Relaxed structures: HfMn2Ga5

In HfMn2Ga5, one Hf atom in 4 was replaced by Zr or Ta. All runs used one cell of 32 atoms, in which the atoms and the lattice relaxed.

HfMn2Ga5 (C2/m), spin-polarized, relaxed in r2SCAN:
{"group": "C2/m", "cell": {"a": 5.563, "b": 5.561, "c": 8.346, "beta": 109.45}, "sites": [["Ga", "2b", 0, 0.5, 0], ["Ga", "8j", 0.113, 0.2499, 0.726], ["Hf", "2a", 0, 0, 0], ["Mn", "4i", 0.2426, 0, 0.485]]}

HfMn2Ga5 (started in C2/m), spin-polarized, relaxed in PBEsol (doubtful: it relaxed to a cell whose proportions differ from the given one's by over 8%):
{"group": "I4/mmm", "cell": {"a": 3.871, "c": 15.496}, "sites": [["Ga", "2b", 0, 0, 0.5], ["Ga", "8g", 0, 0.5, 0.1402], ["Hf", "2a", 0, 0, 0], ["Mn", "4e", 0, 0, 0.2435]]}

Zr substituting for Hf in HfMn2Ga5 (C2/m), 1 in 4, spin-polarized, relaxed in r2SCAN:
{"group": "C2/m", "cell": {"a": 11.141, "b": 11.137, "c": 8.351, "beta": 109.47}, "sites": [["Ga", "4g", 0, 0.2508, 0], ["Ga", "4i", 0.2493, 0.5, 0.0001], ["Ga", "8j", 0.0565, 0.3751, 0.726], ["Ga", "8j", 0.0568, 0.1253, 0.7253], ["Ga", "8j", 0.1936, 0.3751, 0.2742], ["Ga", "8j", 0.1941, 0.1255, 0.2745], ["Hf", "2b", 0, 0.5, 0], ["Hf", "4e", 0.25, 0.25, 0], ["Mn", "4i", 0.1211, 0, 0.4837], ["Mn", "4i", 0.1212, 0.5, 0.485], ["Mn", "8j", 0.1286, 0.2501, 0.5147], ["Zr", "2a", 0, 0, 0]]}

Zr substituting for Hf in HfMn2Ga5 (C2/m), 1 in 4, spin-polarized, relaxed in PBEsol (doubtful: it relaxed to a cell whose proportions differ from the given one's by over 8%):
{"group": "C2/m", "cell": {"a": 10.957, "b": 10.957, "c": 8.223, "beta": 109.46}, "sites": [["Ga", "4g", 0, 0.2506, 0], ["Ga", "4i", 0.2494, 0.5, 0.0001], ["Ga", "8j", 0.0549, 0.3751, 0.7196], ["Ga", "8j", 0.0552, 0.1252, 0.7191], ["Ga", "8j", 0.1952, 0.3751, 0.2807], ["Ga", "8j", 0.1955, 0.1253, 0.2806], ["Hf", "2b", 0, 0.5, 0], ["Hf", "4e", 0.25, 0.25, 0], ["Mn", "4i", 0.1216, 0.5, 0.4871], ["Mn", "4i", 0.1217, 0, 0.4861], ["Mn", "8j", 0.1282, 0.2501, 0.5127], ["Zr", "2a", 0, 0, 0]]}

Ta substituting for Hf in HfMn2Ga5 (C2/m), 1 in 4, spin-polarized, relaxed in r2SCAN:
{"group": "C2/m", "cell": {"a": 11.075, "b": 11.07, "c": 8.336, "beta": 109.38}, "sites": [["Ga", "4g", 0, 0.2479, 0], ["Ga", "4i", 0.2481, 0, 0.0004], ["Ga", "8j", 0.0554, 0.1242, 0.7277], ["Ga", "8j", 0.057, 0.3749, 0.7263], ["Ga", "8j", 0.1925, 0.1238, 0.2735], ["Ga", "8j", 0.1931, 0.3744, 0.2726], ["Hf", "2b", 0, 0.5, 0], ["Hf", "4e", 0.25, 0.25, 0], ["Mn", "4i", 0.1216, 0.5, 0.4849], ["Mn", "4i", 0.1222, 0, 0.4896], ["Mn", "8j", 0.1284, 0.2496, 0.514], ["Ta", "2a", 0, 0, 0]]}

Ta substituting for Hf in HfMn2Ga5 (C2/m), 1 in 4, spin-polarized, relaxed in PBEsol (doubtful: it relaxed to a cell whose proportions differ from the given one's by over 8%):
{"group": "C2/m", "cell": {"a": 10.914, "b": 10.912, "c": 8.197, "beta": 109.44}, "sites": [["Ga", "4g", 0, 0.2482, 0], ["Ga", "4i", 0.2484, 0, 0.0006], ["Ga", "8j", 0.054, 0.1242, 0.722], ["Ga", "8j", 0.0553, 0.375, 0.7189], ["Ga", "8j", 0.1943, 0.1236, 0.2802], ["Ga", "8j", 0.1947, 0.3743, 0.2789], ["Hf", "2b", 0, 0.5, 0], ["Hf", "4e", 0.25, 0.25, 0], ["Mn", "4i", 0.1217, 0, 0.4913], ["Mn", "4i", 0.1228, 0.5, 0.4863], ["Mn", "8j", 0.1281, 0.2487, 0.5125], ["Ta", "2a", 0, 0, 0]]}
